Orthorhombic SrCaMgP2 from first principles

The starting structure is a calculated one from the Open Quantum Materials Database.

How was it computed?
Structure relaxed by r2SCAN in our DFT code. Relaxed separately: the hybrid HSE06 (our DFT code), PBEsol (our DFT code) and the machine-learned potential PET-OMat-S+D3(BJ).

Computing times, on virtual CPUs of a shared Intel Xeon server
Method | k-points | One run
r2SCAN (our DFT code) | 6×4×6 | 1.7 min on 1 CPU
PBEsol (our DFT code) | 6×4×6 | 62 s on 1 CPU
r2SCAN+D3(BJ)-ATM (our DFT code) | 6×4×6 | 69 s on 1 CPU
mBEEF (VASP) | 6×4×6 | not given
HISS (our DFT code) | 4×3×4 | 85 s on 2 CPUs
HSE06 (our DFT code) | 4×3×4 | 91 s on 2 CPUs
PET-OMat-S+D3(BJ) | n/a | under 1 s on 1 CPU
One run is the wall time to compute the 10-atom cell from scratch, at fixed geometry with those k-points, plus any analysis of its bands, orbitals and charges, which differs between methods. Semilocal runs correct the energies, forces and stresses of HISS (our DFT code) and HSE06 (our DFT code) for a coarse k-mesh, and a single run's time leaves them out.

The formation energy's elemental references include orthorhombic P. The HSE06 k-mesh is coarse, which can put its gap about 0.05 eV off.

Where are the atoms?
Orthorhombic, Cmc21 (No. 36), with a = 4.270 Å, b = 16.599 Å, c = 7.031 Å
Mg 4a (0, 0.5947, 0.340)
P 4a (0, 0.1680, 0.434), 4a (0, 0.4433, 0.474)
Ca 4a (0, 0.0309, 0.680)
Sr 4a (0, 0.2006, 0.997)

What is known of its stability?
At 0 K, r2SCAN finds no imaginary vibration at the zone centre.

What does the calculation predict?
Band gap (eV): r2SCAN gives 1.50, HSE06 gives 1.85, PBEsol gives 1.00
Formation energy (eV/atom): r2SCAN gives −1.271, HSE06 gives −1.189, PBEsol gives −1.098, PET-OMat-S+D3(BJ) gives −1.118
Volume per atom (Å³): r2SCAN gives 24.92, HSE06 gives 24.90, PBEsol gives 24.18, PET-OMat-S+D3(BJ) gives 23.87
Mean static permittivity: r2SCAN gives 14.7
Bulk modulus (GPa): PBEsol gives 48, PET-OMat-S+D3(BJ) gives 48
Harmonic-mean electron mass (m_e): r2SCAN gives 0.370, HSE06 gives 0.352, PBEsol gives 0.334
Harmonic-mean hole mass (m_e): r2SCAN gives 0.51, HSE06 gives 0.48, PBEsol gives 0.43

In r2SCAN the gap is indirect; the valence edge is mainly P p; the conduction edge is mainly Sr d and Ca d.